Relaxed structures: TiTaNi4

In TiTaNi4, every Ni atom was replaced by Ru or Ir. Each began in the structure of TiTaNi4, and the atoms and the lattice relaxed within its symmetry.

TiTaRu4 (F-43m), unstable to distortion according to a learned potential, relaxed in PBE (Quantum ESPRESSO):
{"group": "F-43m", "cell": {"a": 7.19}, "sites": [["Ru", "16e", 0.1246, 0.1246, 0.3754], ["Ta", "4a", 0, 0, 0], ["Ti", "4d", 0.25, 0.25, 0.75]]}

TiTaRu4 (F-43m), held on the lattice of TiTaNi4, relaxed in PBE (Quantum ESPRESSO):
{"group": "F-43m", "cell": {"a": 6.742}, "sites": [["Ru", "16e", 0.1247, 0.1247, 0.3753], ["Ta", "4a", 0, 0, 0], ["Ti", "4d", 0.25, 0.25, 0.75]]}
